Relaxed structures: TiNi3Si4

One point defect at a time was put into TiNi3Si4: Si vacancy (site 4 of 4); Ni vacancy (8-fold site); Ni vacancy (12-fold site). The perfect cell has 32 atoms. Its lattice was held, and the atoms relaxed.

A neutral Si vacancy (site 4 of 4) in TiNi3Si4 (Pmc21), 32-atom cell, relaxed in r2SCAN:
31
Lattice="-5.8411 0 0 2.9205 0 5.6086 0 12.3704 0" pbc="T T T"
Ni -1.46 9.561 0.025
Ti -2.91 12.013 0.023
Ti -0.01 12.013 0.023
Ni -2.893 5.822 0.063
Ni -0.027 5.822 0.063
Si -2.916 2.171 1.024
Si -0.004 2.171 1.024
Si -2.849 7.978 0.964
Si -0.072 7.978 0.964
Si -1.46 5.087 1.765
Si -4.381 5.167 1.755
Si -4.381 10.806 1.799
Si -1.46 10.828 1.879
Ni -4.381 8.685 2.649
Ti -2.926 0.345 2.834
Ti 0.005 0.345 2.834
Ni -4.381 2.936 2.759
Ni -1.46 2.931 2.79
Ni -2.866 6.521 2.789
Ni -0.055 6.521 2.789
Ni -1.46 8.682 2.823
Si -2.942 4.428 3.841
Si 0.021 4.428 3.841
Si -2.982 10.143 3.827
Si 0.062 10.143 3.827
Si -1.46 1.535 4.632
Si 1.46 1.558 4.624
Si -1.46 7.228 4.59
Ni -1.46 9.451 5.541
Ni -1.46 3.667 5.591
Ni 1.46 3.682 5.584

A neutral Si vacancy (site 4 of 4) in TiNi3Si4 (Pmc21), 32-atom cell, relaxed in PBEsol:
31
Lattice="-5.7724 0 0 2.8862 0 5.6366 0 12.314 0" pbc="T T T"
Ni -1.443 9.527 0.006
Ti -2.877 11.96 0.021
Ti -0.009 11.96 0.021
Ni -2.841 5.801 0.058
Ni -0.045 5.801 0.058
Si -2.884 2.149 1.03
Si -0.002 2.149 1.03
Si -2.814 7.942 0.986
Si -0.072 7.942 0.986
Si -4.329 5.138 1.747
Si -1.443 5.07 1.779
Si -4.329 10.752 1.796
Si -1.443 10.774 1.87
Ni -4.329 8.636 2.686
Ti -2.891 0.343 2.846
Ti 0.005 0.343 2.846
Ni -4.329 2.906 2.762
Ni -1.443 2.901 2.792
Ni -2.851 6.498 2.83
Ni -0.035 6.498 2.83
Ni -1.443 8.637 2.844
Si -2.94 10.112 3.848
Si 0.054 10.112 3.848
Si -2.908 4.402 3.867
Si 0.022 4.402 3.867
Si -1.443 1.531 4.638
Si 1.443 1.554 4.631
Si -1.443 7.194 4.614
Ni -1.443 3.659 5.61
Ni 1.443 3.665 5.618
Ni -1.443 9.422 5.566

A neutral Ni vacancy (8-fold site) in TiNi3Si4 (Pmc21), 32-atom cell, relaxed in r2SCAN:
31
Lattice="-5.8411 0 0 2.9205 0 5.6086 0 12.3704 0" pbc="T T T"
Ni -4.381 3.684 0.001
Ni -2.852 5.812 0.039
Ni -0.069 5.812 0.039
Ti -2.925 12.025 0.011
Ti 0.004 12.025 0.011
Si -2.84 2.202 0.992
Si -0.081 2.202 0.992
Si -2.908 8.008 1.026
Si -0.012 8.008 1.026
Si -1.46 5.002 1.763
Si -4.381 5.117 1.762
Si -4.381 10.83 1.81
Si -1.46 10.831 1.809
Ni -4.381 2.927 2.749
Ti -2.926 0.377 2.816
Ti 0.006 0.377 2.816
Ni -1.46 2.902 2.758
Ni -2.891 6.515 2.826
Ni -0.03 6.515 2.826
Ni -4.381 8.684 2.778
Ni -1.46 8.686 2.802
Si -2.919 10.211 3.808
Si -0.001 10.211 3.808
Si -2.951 4.338 3.867
Si 0.031 4.338 3.867
Si -1.46 1.565 4.638
Si 1.46 1.6 4.603
Si -1.46 7.239 4.609
Si 1.46 7.269 4.569
Ni -1.46 9.46 5.56
Ni 1.46 9.469 5.55

A neutral Ni vacancy (8-fold site) in TiNi3Si4 (Pmc21), 32-atom cell, relaxed in PBEsol:
31
Lattice="-5.7724 0 0 2.8862 0 5.6366 0 12.314 0" pbc="T T T"
Ni -4.329 3.676 0.005
Ti -5.766 11.973 0.01
Ti -2.893 11.973 0.01
Ni -2.814 5.779 0.054
Ni -0.072 5.779 0.054
Si -2.812 2.193 0.995
Si -0.074 2.193 0.995
Si -2.872 7.975 1.042
Si -0.014 7.975 1.042
Si -1.443 4.951 1.761
Si -4.329 5.095 1.774
Si -4.329 10.779 1.804
Si -1.443 10.78 1.803
Ti -2.892 0.381 2.824
Ti 0.006 0.381 2.824
Ni -4.329 2.896 2.753
Ni -1.443 2.869 2.767
Ni -2.846 6.484 2.846
Ni -0.04 6.484 2.846
Ni -4.329 8.641 2.792
Ni -1.443 8.646 2.823
Si -2.887 10.182 3.829
Si 0.001 10.182 3.829
Si -2.924 4.31 3.91
Si 0.037 4.31 3.91
Si -1.443 1.558 4.648
Si 1.443 1.596 4.616
Si -1.443 7.206 4.633
Si 1.443 7.236 4.584
Ni -1.443 9.433 5.576
Ni 1.443 9.44 5.566

A neutral Ni vacancy (12-fold site) in TiNi3Si4 (Pmc21), 32-atom cell, relaxed in r2SCAN:
31
Lattice="-5.8411 0 0 2.9205 0 5.6086 0 12.3704 0" pbc="T T T"
Ni -4.404 3.701 0.017
Ni -1.437 3.701 0.017
Ni 0 5.856 0.011
Ti -2.921 12.029 0.019
Ni -2.921 5.848 0.056
Si -2.921 2.182 1
Si 0 2.17 1.029
Si 0 7.962 0.998
Si -2.921 8.022 1.062
Si -4.514 5.165 1.834
Si -1.327 5.165 1.834
Si -4.387 10.815 1.803
Si -1.454 10.815 1.803
Ti -2.921 0.347 2.812
Ti 0 0.351 2.817
Ni -4.333 2.899 2.754
Ni -1.508 2.899 2.754
Ni -2.921 6.528 2.817
Ni -1.381 8.655 2.772
Ni 1.381 8.655 2.772
Si -2.921 4.382 3.819
Si -2.921 10.171 3.791
Si 0 10.214 3.807
Si 0 4.332 3.864
Si -1.408 7.242 4.546
Si 1.408 7.242 4.546
Si -1.466 1.56 4.614
Si 1.466 1.56 4.614
Ni -1.455 9.456 5.546
Ni 1.455 9.456 5.546
Ti 2.921 12.013 5.608

A neutral Ni vacancy (12-fold site) in TiNi3Si4 (Pmc21), 32-atom cell, relaxed in PBEsol:
31
Lattice="-5.7724 0 0 2.8862 0 5.6366 0 12.314 0" pbc="T T T"
Ni -4.356 3.687 0.028
Ni -1.417 3.687 0.028
Ni 0 5.824 0.018
Ti -2.886 11.971 0.016
Ni -2.886 5.815 0.083
Si 0 2.142 1.034
Si -2.886 2.162 1.01
Si 0 7.917 1.015
Si -2.886 7.999 1.075
Si -4.339 10.761 1.795
Si -1.434 10.761 1.795
Si -4.459 5.152 1.851
Si -1.313 5.152 1.851
Ti -2.886 0.344 2.823
Ti 0 0.348 2.831
Ni -4.294 2.875 2.758
Ni -1.478 2.875 2.758
Ni -2.886 6.51 2.841
Ni -1.363 8.611 2.788
Ni 1.363 8.611 2.788
Si -2.886 10.132 3.805
Si 0 10.18 3.829
Si 0 4.316 3.906
Si -2.886 4.354 3.852
Si -1.447 1.559 4.624
Si 1.447 1.559 4.624
Si -1.382 7.204 4.558
Si 1.382 7.204 4.558
Ni -1.446 9.427 5.56
Ni 1.446 9.427 5.56
Ti -2.886 11.956 5.627
